Relaxed structures: AgCNS

Biaxial strain was applied to AgCNS in the (001) plane. Positive strain is tensile. The atoms and the rest of the lattice relaxed, so that the only stress is the imposed one.

AgCNS (Pnnm), -1% biaxial strain in the (001) plane, relaxed in r2SCAN (our DFT code):
{"group": "Pnnm", "cell": {"a": 6.874, "b": 11.143, "c": 4.21}, "sites": [["Ag", "4g", 0.1619, 0.1447, 0], ["C", "4g", 0.1518, 0.3707, 0.5], ["N", "4g", 0.2493, 0.9559, 0], ["S", "4g", 0.0188, 0.2475, 0.5]]}

AgCNS (Pnnm), -1% biaxial strain in the (001) plane, relaxed in PBEsol (our DFT code):
{"group": "Pnnm", "cell": {"a": 6.817, "b": 11.115, "c": 4.131}, "sites": [["Ag", "4g", 0.1816, 0.1515, 0], ["C", "4g", 0.1574, 0.3749, 0.5], ["N", "4g", 0.2492, 0.4642, 0.5], ["S", "4g", 0.0328, 0.247, 0.5]]}

AgCNS (Pnnm), -1% biaxial strain in the (001) plane, relaxed in TM (VASP) (doubtful: it relaxed to a cell whose proportions differ from the given one's by over 8%):
{"group": "Pnnm", "cell": {"a": 7.047, "b": 10.822, "c": 3.826}, "sites": [["Ag", "4g", 0.1319, 0.121, 0], ["C", "4g", 0.115, 0.363, 0.5], ["N", "4g", 0.2219, 0.4465, 0.5], ["S", "4g", 0.0305, 0.7562, 0.5]]}

AgCNS (Pnnm), -1% biaxial strain in the (001) plane, relaxed in LDA (CP2K):
{"group": "Pnnm", "cell": {"a": 6.664, "b": 10.885, "c": 4.017}, "sites": [["Ag", "4g", 0.163, 0.1436, 0], ["C", "4g", 0.1448, 0.3709, 0.5], ["N", "4g", 0.25, 0.9573, 0], ["S", "4g", 0.0091, 0.245, 0.5]]}

AgCNS (Pnnm), -2% biaxial strain in the (001) plane, relaxed in r2SCAN (our DFT code):
{"group": "Pnnm", "cell": {"a": 6.805, "b": 11.03, "c": 4.281}, "sites": [["Ag", "4g", 0.1564, 0.1454, 0], ["C", "4g", 0.1499, 0.3695, 0.5], ["N", "4g", 0.2494, 0.9551, 0], ["S", "4g", 0.0158, 0.245, 0.5]]}

AgCNS (Pnnm), -2% biaxial strain in the (001) plane, relaxed in PBEsol (our DFT code):
{"group": "Pnnm", "cell": {"a": 6.749, "b": 11.003, "c": 4.178}, "sites": [["Ag", "4g", 0.1743, 0.1506, 0], ["C", "4g", 0.1546, 0.3729, 0.5], ["N", "4g", 0.25, 0.9621, 0], ["S", "4g", 0.0269, 0.2445, 0.5]]}

AgCNS (Pnnm), -2% biaxial strain in the (001) plane, relaxed in TM (VASP) (doubtful: it relaxed to a cell whose proportions differ from the given one's by over 8%):
{"group": "Pnnm", "cell": {"a": 6.976, "b": 10.713, "c": 3.929}, "sites": [["Ag", "4g", 0.1288, 0.123, 0], ["C", "4g", 0.1143, 0.3623, 0.5], ["N", "4g", 0.2218, 0.4469, 0.5], ["S", "4g", 0.0311, 0.7589, 0.5]]}

AgCNS (Pnnm), -2% biaxial strain in the (001) plane, relaxed in LDA (CP2K):
{"group": "Pnnm", "cell": {"a": 6.597, "b": 10.775, "c": 4.085}, "sites": [["Ag", "4g", 0.1572, 0.144, 0], ["C", "4g", 0.1424, 0.3697, 0.5], ["N", "4g", 0.2497, 0.4565, 0.5], ["S", "4g", 0.0055, 0.2426, 0.5]]}

AgCNS (Pnnm), -3% biaxial strain in the (001) plane, relaxed in r2SCAN (our DFT code) (doubtful: two programs disagree under PBEsol):
{"group": "Pnnm", "cell": {"a": 6.735, "b": 10.918, "c": 4.356}, "sites": [["Ag", "4g", 0.1516, 0.1464, 0], ["C", "4g", 0.148, 0.3682, 0.5], ["N", "4g", 0.2498, 0.9545, 0], ["S", "4g", 0.0132, 0.2423, 0.5]]}

AgCNS (Pnnm), -3% biaxial strain in the (001) plane, relaxed in PBEsol (our DFT code) (doubtful: two programs disagree under PBEsol):
{"group": "Pnnm", "cell": {"a": 6.68, "b": 10.89, "c": 4.228}, "sites": [["Ag", "4g", 0.1674, 0.15, 0], ["C", "4g", 0.1517, 0.3711, 0.5], ["N", "4g", 0.2497, 0.9603, 0], ["S", "4g", 0.0214, 0.242, 0.5]]}

AgCNS (Pnnm), -3% biaxial strain in the (001) plane, relaxed in TM (VASP) (doubtful: it relaxed to a cell whose proportions differ from the given one's by over 8%):
{"group": "Pnnm", "cell": {"a": 6.904, "b": 10.603, "c": 4.053}, "sites": [["Ag", "4g", 0.1266, 0.1262, 0], ["C", "4g", 0.1151, 0.3614, 0.5], ["N", "4g", 0.2226, 0.4474, 0.5], ["S", "4g", 0.0296, 0.7621, 0.5]]}

AgCNS (Pnnm), -3% biaxial strain in the (001) plane, relaxed in LDA (CP2K):
{"group": "Pnnm", "cell": {"a": 6.529, "b": 10.665, "c": 4.156}, "sites": [["Ag", "4g", 0.1522, 0.1446, 0], ["C", "4g", 0.1402, 0.3684, 0.5], ["N", "4g", 0.2495, 0.4558, 0.5], ["S", "4g", 0.0026, 0.2398, 0.5]]}

AgCNS (Pnnm), -3% biaxial strain in the (001) plane, other dimensions held, relaxed in r2SCAN (our DFT code):
{"group": "Pnnm", "cell": {"a": 6.735, "b": 10.918, "c": 4.143}, "sites": [["Ag", "4g", 0.1458, 0.1396, 0], ["C", "4g", 0.1386, 0.3681, 0.5], ["N", "4g", 0.2454, 0.4523, 0.5], ["S", "4g", 0.0019, 0.755, 0.5]]}

AgCNS (Pnnm), -3% biaxial strain in the (001) plane, other dimensions held, relaxed in PBEsol (our DFT code):
{"group": "Pnnm", "cell": {"a": 6.68, "b": 10.89, "c": 4.09}, "sites": [["Ag", "4g", 0.1628, 0.145, 0], ["C", "4g", 0.1453, 0.3703, 0.5], ["N", "4g", 0.2481, 0.4577, 0.5], ["S", "4g", 0.0104, 0.2433, 0.5]]}

AgCNS (Pnnm), -3% biaxial strain in the (001) plane, other dimensions held, relaxed in TM (VASP) (doubtful: it relaxed to a cell whose proportions differ from the given one's by over 8%):
{"group": "Pnnm", "cell": {"a": 6.904, "b": 10.603, "c": 3.75}, "sites": [["Ag", "4g", 0.124, 0.1176, 0], ["C", "4g", 0.1036, 0.362, 0.5], ["N", "4g", 0.2154, 0.4455, 0.5], ["S", "4g", 0.0463, 0.7582, 0.5]]}

AgCNS (Pnnm), -3% biaxial strain in the (001) plane, other dimensions held, relaxed in LDA (CP2K):
{"group": "Pnnm", "cell": {"a": 6.529, "b": 10.665, "c": 3.955}, "sites": [["Ag", "4g", 0.1461, 0.1374, 0], ["C", "4g", 0.1295, 0.3676, 0.5], ["N", "4g", 0.2427, 0.4531, 0.5], ["S", "4g", 0.0128, 0.7585, 0.5]]}
